Relaxed structures: Sn4SSe7

In a sheet of Sn4SSe7, every Sn atom was replaced by Ti, Ge, Zr or Hf. Each began in the structure of Sn4SSe7, and the atoms and the in-plane lattice relaxed within its symmetry.

A sheet of Ti4SSe7, relaxed in PBE:
12
Lattice="0 3.524 0 -12.171 0 0 0 0 16.1727" pbc="T T F"
Se -11.154 0 6.544
Se -5.084 0 6.502
Se -8.108 1.762 6.548
Se -2.03 1.762 6.517
Ti -9.12 0 8.11
Ti -3.073 0 8.097
Ti -6.048 1.762 8.1
Ti -0.016 1.762 8.091
S -4.044 1.762 9.442
Se -1.041 0 9.644
Se -7.074 0 9.65
Se -10.15 1.762 9.653

A sheet of Ge4SSe7, relaxed in PBE:
12
Lattice="0 3.5838 0 -12.5485 0 0 0 0 16.0826" pbc="T T F"
Se -11.483 0 6.538
Se -5.216 0 6.494
Se -8.36 1.792 6.541
Se -2.088 1.792 6.51
Ge -3.168 0 8.032
Ge -6.237 1.792 8.044
Ge -0.016 1.792 8.034
Ge -9.401 0 8.061
S -4.196 1.792 9.389
Se -7.279 0 9.571
Se -1.103 0 9.563
Se -10.468 1.792 9.584

A sheet of Zr4SSe7, relaxed in PBE:
12
Lattice="0 3.787 0 -13.1007 0 0 0 0 16.3108" pbc="T T F"
Se -5.474 0 6.537
Se -12.005 0 6.593
Se -8.737 1.893 6.59
Se -2.173 1.893 6.551
Zr -3.297 0 8.15
Zr -9.818 0 8.187
Zr -6.524 1.893 8.155
Zr -0.011 1.893 8.166
S -4.354 1.893 9.527
Se -1.127 0 9.749
Se -7.609 0 9.751
Se -10.925 1.893 9.765

A sheet of Hf4SSe7, relaxed in PBE:
12
Lattice="0 3.76 0 -13.0076 0 0 0 0 16.2988" pbc="T T F"
Se -5.435 0 6.533
Se -11.92 0 6.599
Se -8.678 1.88 6.592
Se -2.154 1.88 6.55
Hf -3.274 0 8.135
Hf -6.477 1.88 8.145
Hf -9.748 0 8.183
Hf -0.012 1.88 8.167
S -4.325 1.88 9.512
Se -7.549 0 9.737
Se -1.124 0 9.739
Se -10.846 1.88 9.757

A sheet of Ti4SSe7, held on the lattice of Sn4SSe7, relaxed in PBE:
12
Lattice="0 3.8525 0 -13.3154 0 0 0 0 16.2118" pbc="T T F"
Se -12.262 0 6.693
Se -5.57 0 6.669
Se -8.891 1.926 6.737
Se -2.224 1.926 6.692
Ti -10.085 0 7.922
Ti -3.417 0 7.945
Ti -13.257 1.926 8.287
Ti -6.486 1.926 8.31
S -4.39 1.926 9.343
Se -7.73 0 9.472
Se -1.146 0 9.503
Se -11.091 1.926 9.525
